Relaxed structures: Y3PtCd2

In Y3PtCd2, every Pt atom was replaced by Ni, Pd or Ag. Each began in the structure of Y3PtCd2, and the atoms and the lattice relaxed within its symmetry.

Y3NiCd2 (P-3m1), relaxed in PBEsol (GPAW):
{"group": "P-3m1", "cell": {"a": 5.028, "c": 6.243}, "sites": [["Cd", "2d", "1/3", "2/3", 0.8539], ["Ni", "1b", 0, 0, 0.5], ["Y", "1a", 0, 0, 0], ["Y", "2d", "1/3", "2/3", 0.357]]}

Y3PdCd2 (P-3m1), relaxed in PBEsol (GPAW):
{"group": "P-3m1", "cell": {"a": 5.08, "c": 6.292}, "sites": [["Cd", "2d", "1/3", "2/3", 0.8538], ["Pd", "1b", 0, 0, 0.5], ["Y", "1a", 0, 0, 0], ["Y", "2d", "1/3", "2/3", 0.3522]]}

Y3AgCd2 (P-3m1), relaxed in PBEsol (GPAW):
{"group": "P-3m1", "cell": {"a": 5.155, "c": 6.338}, "sites": [["Ag", "1b", 0, 0, 0.5], ["Cd", "2d", "1/3", "2/3", 0.8452], ["Y", "1a", 0, 0, 0], ["Y", "2d", "1/3", "2/3", 0.3436]]}

Y3NiCd2 (P-3m1), held on the lattice of Y3PtCd2, relaxed in r2SCAN (VASP):
{"group": "P-3m1", "cell": {"a": 5.12, "c": 6.348}, "sites": [["Cd", "2d", "1/3", "2/3", 0.8514], ["Ni", "1b", 0, 0, 0.5], ["Y", "1a", 0, 0, 0], ["Y", "2d", "1/3", "2/3", 0.3558]]}

Y3NiCd2 (P-3m1), held on the lattice of Y3PtCd2, relaxed in PBEsol (GPAW):
{"group": "P-3m1", "cell": {"a": 5.059, "c": 6.27}, "sites": [["Cd", "2d", "1/3", "2/3", 0.8536], ["Ni", "1b", 0, 0, 0.5], ["Y", "1a", 0, 0, 0], ["Y", "2d", "1/3", "2/3", 0.3566]]}
